Relaxed structures: Hf2S3Se

In Hf2S3Se, every Hf atom was replaced by V, W or Re. Each began in the structure of Hf2S3Se, and the atoms and the lattice relaxed within its symmetry.

Hf2S3Se (P3m1), relaxed in PBE+D3(BJ) (VASP):
{"group": "P3m1", "cell": {"a": 3.534, "c": 12.231}, "sites": [["Hf", "1a", 0, 0, 0.2472], ["Hf", "1c", "2/3", "1/3", 0.7592], ["S", "1a", 0, 0, 0.8826], ["S", "1c", "2/3", "1/3", 0.1201], ["S", "1c", "2/3", "1/3", 0.3742], ["Se", "1a", 0, 0, 0.6167]]}

V2S3Se (P3m1), held on the lattice of Hf2S3Se, spin-polarized, relaxed in PBE+D3(BJ) (VASP):
{"group": "P3m1", "cell": {"a": 3.534, "c": 12.234}, "sites": [["S", "1a", 0, 0, 0.8656], ["S", "1c", "2/3", "1/3", 0.136], ["S", "1c", "2/3", "1/3", 0.3652], ["Se", "1a", 0, 0, 0.6257], ["V", "1a", 0, 0, 0.2507], ["V", "1c", "2/3", "1/3", 0.7569]]}
